Relaxed structures: TaWN2

Films of TaWN2 with (100) faces were cut to different thicknesses. Each has the bulk's composition, and bare surfaces. Indices refer to the conventional cell of the ordered crystal (Imm2). On the hexagonal axes of the simpler crystal in which Ta and W aren't told apart, (100) is of the type {11-20}. The in-plane lattice was held at the bulk's, and all atoms relaxed.

TaWN2 (Imm2), relaxed in PBE:
{"group": "Imm2", "cell": {"a": 2.918, "b": 11.555, "c": 5.037}, "sites": [["N", "2a", 0, 0, 0.6665], ["N", "2b", 0, 0.5, 0.6669], ["N", "4d", 0, 0.2499, 0.6661], ["Ta", "4d", 0, 0.1253, 0.0001], ["W", "4d", 0, 0.3752, 0.0004]]}

The (100) surface of TaWN2 (Imm2), 4.4 Å film, relaxed in PBE:
24
Lattice="5.0366 0 0 0 11.5546 0 0 0 15.9178" pbc="T T F"
N 4.19 0 6.589
N 4.127 2.946 6.612
Ta 2.561 4.315 6.566
N 4.061 5.777 6.603
Ta 2.561 7.24 6.566
N 4.127 8.608 6.612
W 2.706 1.431 6.696
W 2.706 10.124 6.696
N 1.668 0 7.959
Ta 0.035 1.45 7.959
N 1.611 2.961 7.959
W 4.942 4.356 7.959
N 1.588 5.777 7.959
W 4.942 7.198 7.959
N 1.611 8.593 7.959
Ta 0.035 10.104 7.959
W 2.706 1.431 9.221
W 2.706 10.124 9.221
N 4.19 0 9.329
N 4.127 2.946 9.306
N 4.061 5.777 9.315
N 4.127 8.608 9.306
Ta 2.561 4.315 9.352
Ta 2.561 7.24 9.352

The (100) surface of TaWN2 (Imm2), 5.8 Å film, relaxed in PBE:
32
Lattice="5.0366 0 0 0 11.5546 0 0 0 17.3767" pbc="T T F"
N 4.089 0 6.629
N 4.109 2.897 6.624
Ta 2.622 4.308 6.586
N 4.122 5.777 6.617
Ta 2.622 7.246 6.586
N 4.109 8.657 6.624
W 2.638 1.424 6.714
W 2.638 10.13 6.714
N 1.655 0 7.937
Ta 0.014 1.448 7.909
N 1.656 2.9 7.931
W 5.025 4.333 7.898
N 1.658 5.777 7.917
W 5.025 7.221 7.898
N 1.656 8.655 7.931
Ta 0.014 10.107 7.909
N 4.174 2.877 9.445
N 4.173 5.777 9.44
N 4.174 8.677 9.445
N 4.177 0 9.459
W 2.507 1.444 9.478
Ta 2.532 4.329 9.468
Ta 2.532 7.225 9.468
W 2.507 10.111 9.478
W 0.12 4.353 10.663
N 1.571 5.777 10.748
W 0.12 7.202 10.663
N 1.604 0 10.76
Ta 0.103 1.469 10.79
N 1.59 2.88 10.753
N 1.59 8.674 10.753
Ta 0.103 10.085 10.79

The (100) surface of TaWN2 (Imm2), 7.3 Å film, relaxed in PBE:
40
Lattice="5.0366 0 0 0 11.5546 0 0 0 18.8355" pbc="T T F"
N 4.108 0 6.613
N 4.111 2.907 6.632
Ta 2.599 4.31 6.579
N 4.107 5.777 6.646
Ta 2.599 7.244 6.579
N 4.111 8.647 6.632
W 2.651 1.43 6.676
W 2.651 10.124 6.676
Ta 0.03 1.448 7.895
W 5.004 4.333 7.925
W 5.004 7.221 7.925
Ta 0.03 10.107 7.895
N 1.675 0 7.961
N 1.661 2.889 7.966
N 1.639 5.777 7.952
N 1.661 8.666 7.966
N 4.221 0 9.418
W 2.522 1.45 9.418
N 4.211 2.895 9.418
Ta 2.499 4.334 9.418
N 4.196 5.777 9.418
Ta 2.499 7.22 9.418
N 4.211 8.66 9.418
W 2.522 10.104 9.418
N 1.675 0 10.874
Ta 0.03 1.448 10.94
N 1.661 2.889 10.87
W 5.004 4.333 10.91
N 1.639 5.777 10.883
W 5.004 7.221 10.91
N 1.661 8.666 10.87
Ta 0.03 10.107 10.94
N 4.108 0 12.222
W 2.651 1.43 12.159
N 4.111 2.907 12.204
N 4.107 5.777 12.19
N 4.111 8.647 12.204
W 2.651 10.124 12.159
Ta 2.599 4.31 12.257
Ta 2.599 7.244 12.257
